Relaxed structures: Cu2GaAlSe4

In Cu2GaAlSe4, every Cu atom was replaced by Li, Ag or Au. Each began in the structure of Cu2GaAlSe4, and the atoms and the lattice relaxed within its symmetry.

Cu2GaAlSe4 (I-42m), relaxed in WC (GPAW):
{"group": "I-42m", "cell": {"a": 5.546, "c": 11.215}, "sites": [["Al", "2b", 0, 0, 0.5], ["Cu", "4d", 0, 0.5, 0.25], ["Ga", "2a", 0, 0, 0], ["Se", "8i", 0.2477, 0.2477, 0.6293]]}

Cu2GaAlSe4 (I-42m), relaxed in rMS-RPBEl (VASP):
{"group": "I-42m", "cell": {"a": 5.588, "c": 11.354}, "sites": [["Al", "2b", 0, 0, 0.5], ["Cu", "4d", 0, 0.5, 0.25], ["Ga", "2a", 0, 0, 0], ["Se", "8i", 0.2476, 0.2476, 0.6281]]}

Cu2GaAlSe4 (I-42m), relaxed in r2SCAN+D4+SOC (our DFT code):
{"group": "I-42m", "cell": {"a": 5.52, "c": 11.246}, "sites": [["Al", "2b", 0, 0, 0.5], ["Cu", "4d", 0, 0.5, 0.25], ["Ga", "2a", 0, 0, 0], ["Se", "8i", 0.2481, 0.2481, 0.6274]]}

Cu2GaAlSe4 (I-42m), relaxed in B1WC (VASP):
{"group": "I-42m", "cell": {"a": 5.501, "c": 11.222}, "sites": [["Al", "2b", 0, 0, 0.5], ["Cu", "4d", 0, 0.5, 0.25], ["Ga", "2a", 0, 0, 0], ["Se", "8i", 0.2487, 0.2487, 0.6272]]}

Cu2GaAlSe4 (I-42m), relaxed in vdW-DF-cx (SIESTA):
{"group": "I-42m", "cell": {"a": 5.588, "c": 11.339}, "sites": [["Al", "2b", 0, 0, 0.5], ["Cu", "4d", 0, 0.5, 0.25], ["Ga", "2a", 0, 0, 0], ["Se", "8i", 0.2471, 0.2471, 0.6289]]}

Li2GaAlSe4 (I-42m), relaxed in PBEsol (our DFT code):
{"group": "I-42m", "cell": {"a": 5.488, "c": 12.032}, "sites": [["Al", "2b", 0, 0, 0.5], ["Ga", "2a", 0, 0, 0], ["Li", "4d", 0, 0.5, 0.25], ["Se", "8i", 0.2485, 0.2485, 0.6196]]}

Li2GaAlSe4 (I-42m), relaxed in rMS-RPBEl (VASP):
{"group": "I-42m", "cell": {"a": 5.568, "c": 12.331}, "sites": [["Al", "2b", 0, 0, 0.5], ["Ga", "2a", 0, 0, 0], ["Li", "4d", 0, 0.5, 0.25], ["Se", "8i", 0.2478, 0.2478, 0.617]]}

Li2GaAlSe4 (I-42m), relaxed in r2SCAN+D4+SOC (our DFT code):
{"group": "I-42m", "cell": {"a": 5.493, "c": 12.005}, "sites": [["Al", "2b", 0, 0, 0.5], ["Ga", "2a", 0, 0, 0], ["Li", "4d", 0, 0.5, 0.25], ["Se", "8i", 0.2483, 0.2483, 0.6192]]}

Li2GaAlSe4 (I-42m), relaxed in HSE06 (our DFT code):
{"group": "I-42m", "cell": {"a": 5.515, "c": 12.095}, "sites": [["Al", "2b", 0, 0, 0.5], ["Ga", "2a", 0, 0, 0], ["Li", "4d", 0, 0.5, 0.25], ["Se", "8i", 0.248, 0.248, 0.6184]]}

Ag2GaAlSe4 (I-42m), relaxed in PBEsol (our DFT code):
{"group": "I-42m", "cell": {"a": 5.589, "c": 12.379}, "sites": [["Ag", "4d", 0, 0.5, 0.25], ["Al", "2b", 0, 0, 0.5], ["Ga", "2a", 0, 0, 0], ["Se", "8i", 0.2485, 0.2485, 0.6143]]}

Ag2GaAlSe4 (I-42m), relaxed in rMS-RPBEl (VASP):
{"group": "I-42m", "cell": {"a": 5.645, "c": 12.697}, "sites": [["Ag", "4d", 0, 0.5, 0.25], ["Al", "2b", 0, 0, 0.5], ["Ga", "2a", 0, 0, 0], ["Se", "8i", 0.2479, 0.2479, 0.6123]]}

Ag2GaAlSe4 (I-42m), relaxed in r2SCAN+D4+SOC (our DFT code):
{"group": "I-42m", "cell": {"a": 5.552, "c": 12.653}, "sites": [["Ag", "4d", 0, 0.5, 0.25], ["Al", "2b", 0, 0, 0.5], ["Ga", "2a", 0, 0, 0], ["Se", "8i", 0.2483, 0.2483, 0.6115]]}

Ag2GaAlSe4 (I-42m), relaxed in HSE06 (our DFT code):
{"group": "I-42m", "cell": {"a": 5.597, "c": 12.73}, "sites": [["Ag", "4d", 0, 0.5, 0.25], ["Al", "2b", 0, 0, 0.5], ["Ga", "2a", 0, 0, 0], ["Se", "8i", 0.2481, 0.2481, 0.6106]]}

Au2GaAlSe4 (I-42m), unstable to distortion according to a learned potential, relaxed in PBEsol (our DFT code):
{"group": "I-42m", "cell": {"a": 5.667, "c": 12.004}, "sites": [["Al", "2b", 0, 0, 0.5], ["Au", "4d", 0, 0.5, 0.25], ["Ga", "2a", 0, 0, 0], ["Se", "8i", 0.2485, 0.2485, 0.6168]]}

Au2GaAlSe4 (I-42m), unstable to distortion according to a learned potential, relaxed in WC (GPAW):
{"group": "I-42m", "cell": {"a": 5.678, "c": 12.081}, "sites": [["Al", "2b", 0, 0, 0.5], ["Au", "4d", 0, 0.5, 0.25], ["Ga", "2a", 0, 0, 0], ["Se", "8i", 0.2479, 0.2479, 0.6164]]}

Au2GaAlSe4 (I-42m), unstable to distortion according to a learned potential, relaxed in rMS-RPBEl (VASP):
{"group": "I-42m", "cell": {"a": 5.72, "c": 12.117}, "sites": [["Al", "2b", 0, 0, 0.5], ["Au", "4d", 0, 0.5, 0.25], ["Ga", "2a", 0, 0, 0], ["Se", "8i", 0.2477, 0.2477, 0.6169]]}

Au2GaAlSe4 (I-42m), unstable to distortion according to a learned potential, relaxed in r2SCAN+D4+SOC (our DFT code):
{"group": "I-42m", "cell": {"a": 5.627, "c": 12.153}, "sites": [["Al", "2b", 0, 0, 0.5], ["Au", "4d", 0, 0.5, 0.25], ["Ga", "2a", 0, 0, 0], ["Se", "8i", 0.2483, 0.2483, 0.6149]]}

Au2GaAlSe4 (I-42m), unstable to distortion according to a learned potential, relaxed in HSE06 (our DFT code):
{"group": "I-42m", "cell": {"a": 5.643, "c": 12.291}, "sites": [["Al", "2b", 0, 0, 0.5], ["Au", "4d", 0, 0.5, 0.25], ["Ga", "2a", 0, 0, 0], ["Se", "8i", 0.2483, 0.2483, 0.6135]]}

Au2GaAlSe4 (I-42m), unstable to distortion according to a learned potential, relaxed in B1WC (VASP):
{"group": "I-42m", "cell": {"a": 5.619, "c": 12.055}, "sites": [["Al", "2b", 0, 0, 0.5], ["Au", "4d", 0, 0.5, 0.25], ["Ga", "2a", 0, 0, 0], ["Se", "8i", 0.2488, 0.2488, 0.6152]]}

Au2GaAlSe4 (I-42m), unstable to distortion according to a learned potential, relaxed in vdW-DF-cx (SIESTA):
{"group": "I-42m", "cell": {"a": 5.625, "c": 12.591}, "sites": [["Al", "2b", 0, 0, 0.5], ["Au", "4d", 0, 0.5, 0.25], ["Ga", "2a", 0, 0, 0], ["Se", "8i", 0.2475, 0.2475, 0.6147]]}
